Relaxed structures: Hf

In pure Hf, every Hf atom was replaced by Ti, Zr, Ta or W. Each began in the structure of Hf, and the atoms and the lattice relaxed within its symmetry.

Hf (Im-3m), unstable to distortion according to a learned potential, relaxed in PBEsol+SOC (VASP):
{"group": "Im-3m", "cell": {"a": 3.481}, "sites": [["Hf", "2a", 0, 0, 0]]}

Hf (Im-3m), unstable to distortion according to a learned potential, relaxed in r2SCAN+SOC (our DFT code):
{"group": "Im-3m", "cell": {"a": 3.536}, "sites": [["Hf", "2a", 0, 0, 0]]}

Hf (Im-3m), unstable to distortion according to a learned potential, relaxed in rev-vdW-DF2 (CP2K):
{"group": "Im-3m", "cell": {"a": 3.527}, "sites": [["Hf", "2a", 0, 0, 0]]}

Ti (Im-3m), unstable to distortion according to a learned potential, relaxed in PBEsol+SOC (VASP):
{"group": "Im-3m", "cell": {"a": 3.208}, "sites": [["Ti", "2a", 0, 0, 0]]}

Ti (Im-3m), unstable to distortion according to a learned potential, relaxed in r2SCAN+SOC (our DFT code):
{"group": "Im-3m", "cell": {"a": 3.253}, "sites": [["Ti", "2a", 0, 0, 0]]}

Zr (Im-3m), unstable to distortion according to a learned potential, relaxed in PBEsol+SOC (VASP):
{"group": "Im-3m", "cell": {"a": 3.52}, "sites": [["Zr", "2a", 0, 0, 0]]}

Zr (Im-3m), unstable to distortion according to a learned potential, relaxed in r2SCAN+SOC (our DFT code):
{"group": "Im-3m", "cell": {"a": 3.581}, "sites": [["Zr", "2a", 0, 0, 0]]}

Zr (Im-3m), unstable to distortion according to a learned potential, relaxed in rev-vdW-DF2 (CP2K):
{"group": "Im-3m", "cell": {"a": 3.554}, "sites": [["Zr", "2a", 0, 0, 0]]}

Ta (Im-3m), relaxed in PBEsol+SOC (VASP):
{"group": "Im-3m", "cell": {"a": 3.279}, "sites": [["Ta", "2a", 0, 0, 0]]}

W (Im-3m), relaxed in PBEsol+SOC (VASP):
{"group": "Im-3m", "cell": {"a": 3.145}, "sites": [["W", "2a", 0, 0, 0]]}
